Relaxed structures: W2Mo3

One point defect at a time was put into W2Mo3: Mo vacancy (site 1 of 2); Mo vacancy (site 2 of 2). The perfect cell has 25 atoms. Its lattice was held, and the atoms relaxed.

W2Mo3 (C2/m), relaxed in PBEsol (GPAW):
{"group": "C2/m", "cell": {"a": 9.93, "b": 3.136, "c": 7.022, "beta": 135.0}, "sites": [["Mo", "2b", 0, 0.5, 0], ["Mo", "4i", 0.2002, 0.5, 0.8001], ["W", "4i", 0.0997, 0, 0.3999]]}

A neutral Mo vacancy (site 1 of 2) in W2Mo3 (C2/m), 25-atom cell, relaxed in PBEsol (GPAW):
24
Lattice="4.9648 0 4.9655 4.9649 0 -4.9656 4.9648 7.8401 0" pbc="T T T"
Mo 7.936 4.712 -3.98
W 5.949 3.149 -2.977
W 10.944 7.828 -2.967
W 3.966 1.553 -2
W 8.931 3.151 -2
W 8.956 6.272 -1.98
Mo 1.982 0.003 -0.991
Mo 6.948 1.56 -0.992
Mo 6.946 4.701 -0.992
Mo 9.932 1.553 0.011
Mo 4.967 3.151 0.011
Mo 9.937 4.713 -0.015
Mo 4.944 6.272 -0.005
Mo 9.937 7.831 -0.015
Mo 2.993 1.552 0.989
Mo 7.958 3.152 0.989
Mo 7.941 6.272 1.011
Mo 12.9 7.832 0.986
W 5.949 1.555 1.988
W 5.979 4.716 1.999
W 10.93 6.272 1.963
W 8.922 4.714 2.992
W 8.922 7.83 2.992
Mo 6.948 3.144 3.973

A neutral Mo vacancy (site 2 of 2) in W2Mo3 (C2/m), 25-atom cell, relaxed in PBEsol (GPAW):
{"group": "C2/m", "cell": {"a": 9.93, "b": 15.68, "c": 7.022, "beta": 135.0}, "sites": [["Mo", "4h", 0, 0.1002, 0.5], ["Mo", "4h", 0, 0.3005, 0.5], ["Mo", "4i", 0.1993, 0.5, 0.302], ["Mo", "8j", 0.1995, 0.301, 0.298], ["Mo", "8j", 0.2031, 0.0995, 0.3035], ["W", "4i", 0.1024, 0, 0.9049], ["W", "8j", 0.0982, 0.1991, 0.8996], ["W", "8j", 0.1001, 0.4008, 0.8987]]}
